Relaxed structures: GaAlNAs

The amount of S in GaAlNAs was varied, by putting it in place of one As atom (next to 3 Al and 1 Ga) in cells of 32 and 16 atoms. In each cell the atoms and the lattice relaxed.

GaAlNAs (Pm), relaxed in PBEsol (VASP):
{"group": "Pm", "cell": {"a": 5.796, "b": 3.556, "c": 6.192, "beta": 90.65}, "sites": [["Al", "1a", 0.5495, 0, 0.7239], ["Al", "1b", 0.9583, 0.5, 0.8731], ["As", "1a", 0.1294, 0, 0.6698], ["As", "1a", 0.6214, 0, 0.3326], ["Ga", "1a", 0.0355, 0, 0.2855], ["Ga", "1b", 0.4583, 0.5, 0.127], ["N", "1b", 0.1193, 0.5, 0.1411], ["N", "1b", 0.6283, 0.5, 0.8471]]}

GaAlNAs (Pm), relaxed in r2SCAN+D3(BJ) (GPAW):
{"group": "Pm", "cell": {"a": 5.799, "b": 3.553, "c": 6.179, "beta": 90.83}, "sites": [["Al", "1a", 0.5475, 0, 0.7212], ["Al", "1b", 0.9594, 0.5, 0.8719], ["As", "1a", 0.1302, 0, 0.6725], ["As", "1a", 0.6215, 0, 0.3323], ["Ga", "1a", 0.0342, 0, 0.2895], ["Ga", "1b", 0.4598, 0.5, 0.1277], ["N", "1b", 0.1172, 0.5, 0.1411], ["N", "1b", 0.6302, 0.5, 0.8438]]}

S substituting for As (next to 3 Al and 1 Ga) in GaAlNAs (Pm), 12.5% S, relaxed in PBEsol (VASP):
32
Lattice="-5.7226 0 -6.1497 5.7997 0 -6.2221 5.7612 -7.143 -0.0362" pbc="T T T"
N 0.758 -1.786 -11.497
Ga 0.286 0 -10.67
As 3.642 -3.565 -10.342
As 6.552 -3.594 -8.277
As 0.791 -3.549 -8.241
S 0.794 0 -8.173
Al 3.23 -3.579 -7.907
Al -2.598 0 -7.864
Al 3.217 0 -7.915
N 3.692 -5.389 -7.169
N 3.631 -1.766 -7.157
N -2.069 -1.754 -7.133
Al 5.59 -5.376 -7.01
Al -0.214 -5.34 -6.966
Al -0.171 -1.767 -6.974
Al 5.548 -1.803 -7.002
Ga 2.683 -5.354 -5.423
N 6.489 -5.402 -5.363
Ga 8.453 -5.369 -5.425
Ga -3.078 -1.789 -5.387
Ga 2.692 -1.774 -5.389
N 0.719 -5.357 -5.312
N 0.728 -1.741 -5.327
Ga 0.247 -3.551 -4.453
Ga 6.008 -3.592 -4.49
Ga 0.219 0 -4.416
As 3.604 -3.578 -4.156
As -2.201 0 -4.107
As 3.628 0 -4.108
As 0.713 0 -2.038
Al 3.192 -3.564 -1.721
N 3.592 -5.377 -0.971

S substituting for As (next to 3 Al and 1 Ga) in GaAlNAs (Pm), 25% S, relaxed in PBEsol (VASP):
16
Lattice="-5.7106 -3.567 0.0386 5.7106 -3.567 -0.0386 -0.0405 -3.567 6.2342" pbc="T T T"
Ga -3.067 -5.407 0.824
Ga 2.643 -5.294 0.786
N 0.681 -5.291 0.858
N 0.681 -1.843 0.858
Ga 0.304 -7.134 1.716
Ga 0.136 -3.567 1.743
As -2.284 -3.567 2.084
As 3.613 -3.567 2.105
As 0.645 -3.567 4.149
S 0.703 -7.134 4.258
Al -2.66 -7.134 4.546
Al 3.138 -7.134 4.486
N 3.544 -5.345 5.242
N -2.166 -5.356 5.281
Al -0.263 -8.889 5.45
Al -0.263 -5.379 5.45

S substituting for As (next to 3 Al and 1 Ga) in GaAlNAs (Pm), 25% S, relaxed in r2SCAN+D3(BJ) (GPAW):
16
Lattice="-5.7089 -3.5587 0.047 5.7089 -3.5587 -0.047 -0.0496 -3.5587 6.2439" pbc="T T T"
Ga -3.062 -5.399 0.835
N 0.666 -5.274 0.848
Ga 2.647 -5.277 0.788
N 0.666 -1.843 0.848
Ga 0.321 -7.117 1.742
Ga 0.118 -3.559 1.765
As -2.301 -3.559 2.097
As 3.622 -3.559 2.103
As 0.651 -3.559 4.162
S 0.694 -7.117 4.286
Al -2.668 -7.117 4.535
Al 3.11 -7.117 4.477
N 3.544 -5.335 5.231
N -2.165 -5.341 5.278
Al -0.267 -8.877 5.454
Al -0.267 -5.358 5.454
